Relaxed structures: TaVMn

One point defect at a time was put into TaVMn: Mn vacancy; V-on-Ta antisite. The perfect cell has 36 atoms. Its lattice was held, and the atoms relaxed.

TaVMn (Imma), relaxed in r2SCAN:
{"group": "Imma", "cell": {"a": 4.954, "b": 4.994, "c": 6.731}, "sites": [["Mn", "4d", 0.25, 0.25, 0.75], ["Ta", "4e", 0, 0.25, 0.3809], ["V", "4a", 0, 0, 0]]}

A neutral Mn vacancy in TaVMn (Imma), 36-atom cell, relaxed in r2SCAN:
{"group": "C2/m", "cell": {"a": 8.358, "b": 14.982, "c": 8.358, "beta": 107.29}, "sites": [["Mn", "2d", 0, 0.5, 0.5], ["Mn", "4g", 0, 0.3355, 0], ["Mn", "4h", 0, 0.1674, 0.5], ["Mn", "4i", 0.2408, 0, 0.2459], ["Mn", "8j", 0.2494, 0.1654, 0.7536], ["Ta", "4i", 0.0588, 0, 0.6857], ["Ta", "4i", 0.0588, 0.5, 0.1863], ["Ta", "8j", 0.0604, 0.1709, 0.1947], ["Ta", "8j", 0.0609, 0.3349, 0.6907], ["V", "4e", 0.25, 0.25, 0], ["V", "4f", 0.25, 0.25, 0.5], ["V", "8j", 0.239, 0.0817, 0.0033], ["V", "8j", 0.2493, 0.4166, 0.4993]]}

A neutral Mn vacancy in TaVMn (Imma), 36-atom cell, relaxed in PBEsol:
{"group": "C2/m", "cell": {"a": 8.364, "b": 14.749, "c": 8.364, "beta": 107.89}, "sites": [["Mn", "2d", 0, 0.5, 0.5], ["Mn", "4g", 0, 0.3355, 0], ["Mn", "4h", 0, 0.1674, 0.5], ["Mn", "4i", 0.2413, 0, 0.2458], ["Mn", "8j", 0.2493, 0.1653, 0.7535], ["Ta", "4i", 0.0594, 0.5, 0.1856], ["Ta", "4i", 0.0598, 0, 0.6848], ["Ta", "8j", 0.0611, 0.3345, 0.69], ["Ta", "8j", 0.0616, 0.1708, 0.1938], ["V", "4e", 0.25, 0.25, 0], ["V", "4f", 0.25, 0.25, 0.5], ["V", "8j", 0.2385, 0.0816, 0.0025], ["V", "8j", 0.2492, 0.4166, 0.4994]]}

A neutral V-on-Ta antisite in TaVMn (Imma), 36-atom cell, spin-polarized, relaxed in r2SCAN (doubtful):
36
Lattice="0 4.9545 -6.7307 0 4.9545 6.7307 7.4908 -2.4772 -3.3653" pbc="T T T"
V 3.749 3.715 -8.41
V 6.252 3.716 -8.381
Mn 4.996 2.478 -6.727
Mn 0 4.954 -6.728
Mn 4.997 4.953 -6.725
Ta 2.491 3.717 -5.876
V 6.247 1.254 -5.057
V 6.247 6.178 -5.058
V 1.239 6.193 -5.016
V 3.742 6.193 -5.044
Ta 0 3.724 -4.213
Ta 5.013 3.715 -4.235
Mn 2.499 2.477 -3.365
Mn 2.495 4.956 -3.362
Mn 2.494 7.43 -3.36
Ta 4.999 1.238 -2.512
V 0 6.194 -2.511
Ta 5 6.195 -2.511
V 1.244 3.731 -1.692
V 3.745 3.716 -1.687
V 6.244 3.715 -1.684
V 1.244 8.655 -1.693
Ta 2.493 1.238 -0.852
Ta 2.478 6.193 -0.87
Mn 0 2.478 0.003
Mn 4.993 2.477 0.002
Mn 0 4.962 -0.018
Mn 4.992 4.955 0
Mn 0 7.424 -0.018
Ta 2.491 3.715 0.854
V 1.247 6.193 1.681
V 3.746 6.194 1.678
Ta 0 3.707 2.517
Ta 4.998 3.715 2.514
Mn 2.498 4.954 3.368
Ta 0 6.194 4.223

A neutral V-on-Ta antisite in TaVMn (Imma), 36-atom cell, spin-polarized, relaxed in PBEsol:
36
Lattice="0 4.9225 -6.7621 0 4.9225 6.7621 7.3745 -2.4613 -3.3811" pbc="T T T"
V 3.688 3.691 -8.451
V 6.154 3.691 -8.419
Mn 4.921 2.462 -6.762
Mn 0 4.923 -6.757
Mn 4.923 4.922 -6.758
Ta 2.454 3.693 -5.887
V 6.154 1.251 -5.081
V 6.153 6.133 -5.079
V 3.687 6.153 -5.07
V 1.221 6.153 -5.038
Ta 4.949 3.69 -4.276
Ta 0 3.703 -4.244
Mn 2.463 2.46 -3.383
Mn 2.454 4.923 -3.381
Mn 2.451 7.383 -3.376
Ta 4.923 1.23 -2.509
V 0 6.154 -2.505
Ta 4.92 6.155 -2.506
V 1.22 3.713 -1.7
V 3.684 3.693 -1.703
V 6.147 3.692 -1.69
V 1.221 8.594 -1.698
Ta 2.452 1.232 -0.871
Ta 2.426 6.152 -0.895
Mn 0 2.46 0.004
Mn 4.914 2.462 0.002
Mn 0 4.93 -0.011
Mn 4.912 4.922 -0.002
Mn 0 7.376 -0.011
Ta 2.452 3.691 0.872
V 1.228 6.154 1.691
V 3.691 6.154 1.678
Ta 0 3.679 2.52
Ta 4.923 3.693 2.51
Mn 2.46 4.923 3.383
Ta 0 6.153 4.257
